Relaxed structures from a DFT study of interstitial W in GeAsSe (Pnna)

They can include metastable forms and reference structures, such as a clean host or a free molecule. Learned potentials proposed many of the starting structures, and made any amorphous part.

A periodic cell (As16Ge16Se16W, net moment 2 μB), relaxed in DD-RSH-CAM:
49
Lattice="10.1717 0 0 0 10.1885 0 0 0 11.9088" pbc="T T T"
Se 0.306 8.476 0.882
As 2.823 5.946 1.181
Se 7.24 1.665 1.288
Se 2.432 1.127 1.369
As 4.663 4.318 1.42
As 9.675 4.294 1.414
W 2.794 8.565 1.421
As 7.934 6.016 1.463
Se 5.427 8.624 1.504
Ge 9.182 7.71 2.73
Ge 6.38 0.151 2.856
Ge 3.67 2.574 2.86
Ge 8.739 2.576 2.881
Ge 1.259 5.182 2.882
Ge 6.304 5.114 3.08
Ge 1.65 9.946 3.244
Ge 3.954 7.986 3.531
As 9.837 0.859 4.336
Se 2.074 3.511 4.348
As 8.094 9.293 4.268
Se 0.423 6.794 4.41
As 4.997 1.325 4.506
Se 7.395 3.614 4.566
Se 5.353 6.529 4.737
As 3.344 9.781 5.089
Se 9.797 3.448 7.236
Se 8.004 6.686 7.227
Se 4.611 3.465 7.266
Se 2.824 6.689 7.349
As 7.211 0.846 7.497
As 5.454 9.288 7.501
As 2.087 0.892 7.636
As 0.39 9.3 7.606
Ge 8.892 5.066 8.687
Ge 3.745 5.052 8.786
Ge 6.09 2.538 8.881
Ge 6.574 7.602 8.889
Ge 0.953 2.556 9.008
Ge 1.437 7.606 9.037
Ge 3.828 0.008 9.139
Ge 8.842 10.184 9.15
As 7.208 4.202 10.281
As 5.479 5.927 10.304
As 2.074 4.205 10.417
As 0.312 5.906 10.389
Se 4.735 1.601 10.598
Se 9.658 1.64 10.626
Se 3.104 8.438 10.612
Se 7.948 8.54 10.573
